Relaxed structures: Cd2Zn3STe4

In Cd2Zn3STe4, every Cd atom was replaced by Mg, Hg or Pb. Each began in the structure of Cd2Zn3STe4, and the atoms and the lattice relaxed within its symmetry.

Cd2Zn3STe4 (R3m), relaxed in optB88-vdW (VASP):
{"group": "R3m", "cell": {"a": 4.376, "c": 54.072}, "sites": [["Cd", "3a", 0, 0, 0.5021], ["Cd", "3a", 0, 0, 0.6958], ["S", "3a", 0, 0, 0.2502], ["Te", "3a", 0, 0, 0.0512], ["Te", "3a", 0, 0, 0.4499], ["Te", "3a", 0, 0, 0.6437], ["Te", "3a", 0, 0, 0.8572], ["Zn", "3a", 0, 0, 0.1002], ["Zn", "3a", 0, 0, 0.2937], ["Zn", "3a", 0, 0, 0.9062]]}

Cd2Zn3STe4 (R3m), relaxed in r2SCAN+rVV10+SOC (our DFT code):
{"group": "R3m", "cell": {"a": 4.315, "c": 53.504}, "sites": [["Cd", "3a", 0, 0, 0.3043], ["Cd", "3a", 0, 0, 0.498], ["S", "3a", 0, 0, 0.7498], ["Te", "3a", 0, 0, 0.1426], ["Te", "3a", 0, 0, 0.3564], ["Te", "3a", 0, 0, 0.5501], ["Te", "3a", 0, 0, 0.9487], ["Zn", "3a", 0, 0, 0.0937], ["Zn", "3a", 0, 0, 0.7065], ["Zn", "3a", 0, 0, 0.8998]]}

Cd2Zn3STe4 (R3m), relaxed in LDA (CP2K):
{"group": "R3m", "cell": {"a": 4.276, "c": 52.87}, "sites": [["Cd", "3a", 0, 0, 0.3043], ["Cd", "3a", 0, 0, 0.4979], ["S", "3a", 0, 0, 0.7499], ["Te", "3a", 0, 0, 0.1426], ["Te", "3a", 0, 0, 0.3565], ["Te", "3a", 0, 0, 0.5502], ["Te", "3a", 0, 0, 0.9488], ["Zn", "3a", 0, 0, 0.0935], ["Zn", "3a", 0, 0, 0.7064], ["Zn", "3a", 0, 0, 0.8997]]}

Mg2Zn3STe4 (R3m), relaxed in r2SCAN+rVV10+SOC (our DFT code):
{"group": "R3m", "cell": {"a": 4.288, "c": 53.25}, "sites": [["Mg", "3a", 0, 0, 0.3036], ["Mg", "3a", 0, 0, 0.4975], ["S", "3a", 0, 0, 0.75], ["Te", "3a", 0, 0, 0.1434], ["Te", "3a", 0, 0, 0.3558], ["Te", "3a", 0, 0, 0.5498], ["Te", "3a", 0, 0, 0.9494], ["Zn", "3a", 0, 0, 0.094], ["Zn", "3a", 0, 0, 0.7064], ["Zn", "3a", 0, 0, 0.9001]]}

Mg2Zn3STe4 (R3m), relaxed in LDA (CP2K):
{"group": "R3m", "cell": {"a": 4.251, "c": 52.878}, "sites": [["Mg", "3a", 0, 0, 0.5024], ["Mg", "3a", 0, 0, 0.6961], ["S", "3a", 0, 0, 0.25], ["Te", "3a", 0, 0, 0.0508], ["Te", "3a", 0, 0, 0.45], ["Te", "3a", 0, 0, 0.6438], ["Te", "3a", 0, 0, 0.8571], ["Zn", "3a", 0, 0, 0.1], ["Zn", "3a", 0, 0, 0.2935], ["Zn", "3a", 0, 0, 0.9063]]}

Hg2Zn3STe4 (R3m), unstable to distortion according to a learned potential, relaxed in r2SCAN+rVV10+SOC (our DFT code):
{"group": "R3m", "cell": {"a": 4.316, "c": 53.354}, "sites": [["Hg", "3a", 0, 0, 0.5017], ["Hg", "3a", 0, 0, 0.6953], ["S", "3a", 0, 0, 0.2502], ["Te", "3a", 0, 0, 0.0513], ["Te", "3a", 0, 0, 0.4499], ["Te", "3a", 0, 0, 0.6436], ["Te", "3a", 0, 0, 0.8574], ["Zn", "3a", 0, 0, 0.1004], ["Zn", "3a", 0, 0, 0.2937], ["Zn", "3a", 0, 0, 0.9065]]}

Hg2Zn3STe4 (R3m), unstable to distortion according to a learned potential, relaxed in LDA (CP2K):
{"group": "R3m", "cell": {"a": 4.287, "c": 52.903}, "sites": [["Hg", "3a", 0, 0, 0.3048], ["Hg", "3a", 0, 0, 0.4982], ["S", "3a", 0, 0, 0.7499], ["Te", "3a", 0, 0, 0.1424], ["Te", "3a", 0, 0, 0.3567], ["Te", "3a", 0, 0, 0.5503], ["Te", "3a", 0, 0, 0.9487], ["Zn", "3a", 0, 0, 0.0932], ["Zn", "3a", 0, 0, 0.7064], ["Zn", "3a", 0, 0, 0.8996]]}

Pb2Zn3STe4 (R3m), unstable to distortion according to a learned potential, relaxed in optB88-vdW (VASP):
{"group": "R3m", "cell": {"a": 4.286, "c": 62.207}, "sites": [["Pb", "3a", 0, 0, 0.5035], ["Pb", "3a", 0, 0, 0.6936], ["S", "3a", 0, 0, 0.2499], ["Te", "3a", 0, 0, 0.0552], ["Te", "3a", 0, 0, 0.447], ["Te", "3a", 0, 0, 0.6373], ["Te", "3a", 0, 0, 0.865], ["Zn", "3a", 0, 0, 0.0995], ["Zn", "3a", 0, 0, 0.2892], ["Zn", "3a", 0, 0, 0.9098]]}

Pb2Zn3STe4 (R3m), unstable to distortion according to a learned potential, relaxed in r2SCAN+rVV10+SOC (our DFT code):
{"group": "R3m", "cell": {"a": 4.22, "c": 61.95}, "sites": [["Pb", "3a", 0, 0, 0.3062], ["Pb", "3a", 0, 0, 0.496], ["S", "3a", 0, 0, 0.7503], ["Te", "3a", 0, 0, 0.1344], ["Te", "3a", 0, 0, 0.3634], ["Te", "3a", 0, 0, 0.5534], ["Te", "3a", 0, 0, 0.9446], ["Zn", "3a", 0, 0, 0.0897], ["Zn", "3a", 0, 0, 0.7113], ["Zn", "3a", 0, 0, 0.9007]]}

Pb2Zn3STe4 (R3m), unstable to distortion according to a learned potential, relaxed in HISS (our DFT code):
{"group": "R3m", "cell": {"a": 4.242, "c": 62.434}, "sites": [["Pb", "3a", 0, 0, 0.5045], ["Pb", "3a", 0, 0, 0.6944], ["S", "3a", 0, 0, 0.2497], ["Te", "3a", 0, 0, 0.0551], ["Te", "3a", 0, 0, 0.4463], ["Te", "3a", 0, 0, 0.6363], ["Te", "3a", 0, 0, 0.8652], ["Zn", "3a", 0, 0, 0.0995], ["Zn", "3a", 0, 0, 0.2888], ["Zn", "3a", 0, 0, 0.9102]]}

Pb2Zn3STe4 (R3m), unstable to distortion according to a learned potential, relaxed in HSE06 (our DFT code):
{"group": "R3m", "cell": {"a": 4.271, "c": 62.506}, "sites": [["Pb", "3a", 0, 0, 0.5043], ["Pb", "3a", 0, 0, 0.6942], ["S", "3a", 0, 0, 0.2497], ["Te", "3a", 0, 0, 0.0551], ["Te", "3a", 0, 0, 0.4465], ["Te", "3a", 0, 0, 0.6366], ["Te", "3a", 0, 0, 0.8651], ["Zn", "3a", 0, 0, 0.0995], ["Zn", "3a", 0, 0, 0.2889], ["Zn", "3a", 0, 0, 0.9101]]}

Pb2Zn3STe4 (R3m), unstable to distortion according to a learned potential, relaxed in LDA (CP2K):
{"group": "R3m", "cell": {"a": 4.17, "c": 60.895}, "sites": [["Pb", "3a", 0, 0, 0.504], ["Pb", "3a", 0, 0, 0.6938], ["S", "3a", 0, 0, 0.2497], ["Te", "3a", 0, 0, 0.0552], ["Te", "3a", 0, 0, 0.447], ["Te", "3a", 0, 0, 0.637], ["Te", "3a", 0, 0, 0.8653], ["Zn", "3a", 0, 0, 0.0993], ["Zn", "3a", 0, 0, 0.2887], ["Zn", "3a", 0, 0, 0.9101]]}

Hg2Zn3STe4 (R3m), held on the lattice of Cd2Zn3STe4, relaxed in r2SCAN+rVV10+SOC (our DFT code):
{"group": "R3m", "cell": {"a": 4.315, "c": 53.501}, "sites": [["Hg", "3a", 0, 0, 0.3047], ["Hg", "3a", 0, 0, 0.4984], ["S", "3a", 0, 0, 0.7497], ["Te", "3a", 0, 0, 0.1426], ["Te", "3a", 0, 0, 0.3563], ["Te", "3a", 0, 0, 0.5501], ["Te", "3a", 0, 0, 0.9487], ["Zn", "3a", 0, 0, 0.0935], ["Zn", "3a", 0, 0, 0.7063], ["Zn", "3a", 0, 0, 0.8997]]}

Hg2Zn3STe4 (R3m), held on the lattice of Cd2Zn3STe4, relaxed in LDA (CP2K):
{"group": "R3m", "cell": {"a": 4.276, "c": 52.876}, "sites": [["Hg", "3a", 0, 0, 0.5018], ["Hg", "3a", 0, 0, 0.6952], ["S", "3a", 0, 0, 0.2501], ["Te", "3a", 0, 0, 0.0514], ["Te", "3a", 0, 0, 0.4498], ["Te", "3a", 0, 0, 0.6433], ["Te", "3a", 0, 0, 0.8577], ["Zn", "3a", 0, 0, 0.1004], ["Zn", "3a", 0, 0, 0.2935], ["Zn", "3a", 0, 0, 0.9068]]}
